MgIrNiIn (F-43m)

MgIrNiIn was built from MgRhNiIn (F-43m) by replacing Rh by Ir.

Structure relaxed by r2SCAN in the program VASP. Relaxed separately: PBEsol (VASP), the machine-learned potential PET-OMat-S and LDA (Quantum ESPRESSO).

Computing times, on virtual CPUs of a shared Intel Xeon server
Method | k-points | One run
r2SCAN (VASP) | 11×11×11 | not given
PBEsol (VASP) | 11×11×11 | not given
LDA (Quantum ESPRESSO) | 11×11×11 | 1.8 min on 2 CPUs
r2SCAN-L (VASP) | 11×11×11 | not given
rSCAN (VASP) | 11×11×11 | not given
PET-OMat-S | n/a | under 1 s on 1 CPU
PBEsol+DMFT (w2dynamics) | 16×16×16 | not given
One run is the wall time to compute the 4-atom cell from scratch, at fixed geometry with those k-points, plus any analysis of its bands, orbitals and charges, which differs between methods. DMFT's k-points and times are for primitive cells, which can have fewer atoms, and one run covers its bands and all the iterations of its loop.

The properties listed below are for a state with no moment on Ni. The Fermi velocity is from interpolated bands, which at times puts it 10 to 20% too low. The density of states is a broadened average over interpolated bands, and can be 20% or more from the value at the Fermi level itself.

Property | Method and value
Formation energy (eV/atom) | r2SCAN gives −0.283, PBEsol gives −0.225, PET-OMat-S gives −0.230
Volume per atom (Å³) | r2SCAN gives 15.22, PBEsol gives 15.06, PET-OMat-S gives 15.61, LDA gives 14.54
Bulk modulus (GPa) | r2SCAN gives 152, PBEsol gives 151, PET-OMat-S gives 135
Density of states at E_F (states/eV per atom) | r2SCAN gives 0.46, PBEsol gives 0.48, LDA gives 0.46
Shear modulus (GPa) | r2SCAN gives 37, PET-OMat-S gives 26
Highest phonon at Γ (cm⁻¹) | PBEsol gives 293, PET-OMat-S gives 280
Mean Fermi velocity (10⁵ m/s) | r2SCAN gives 5.1, PBEsol gives 5.1, LDA gives 5.3

It has no band gap in r2SCAN, and the states at the Fermi level are mainly Ni d and Ir d. Dynamical mean-field theory (PBEsol+DMFT in w2dynamics; U = 8.5 eV and J = 0.93 eV on Ni d) describes the paramagnet at 600 K. Such results depend on U and J. The paramagnet is a Fermi liquid. It has a mass enhancement of 1.3 and no large unscreened d moment.

At 0 K, PBEsol finds no imaginary vibration at the zone centre.

The crystal is cubic (F-43m). Its primitive cell in POSCAR format:
MgIrNiIn
1.0
0 3.1223 3.1223
3.1223 0 3.1223
3.1223 3.1223 0
Mg Ni Ir In
1 1 1 1
Direct
0 0 0
0.75 0.75 0.75
0.25 0.25 0.25
0.5 0.5 0.5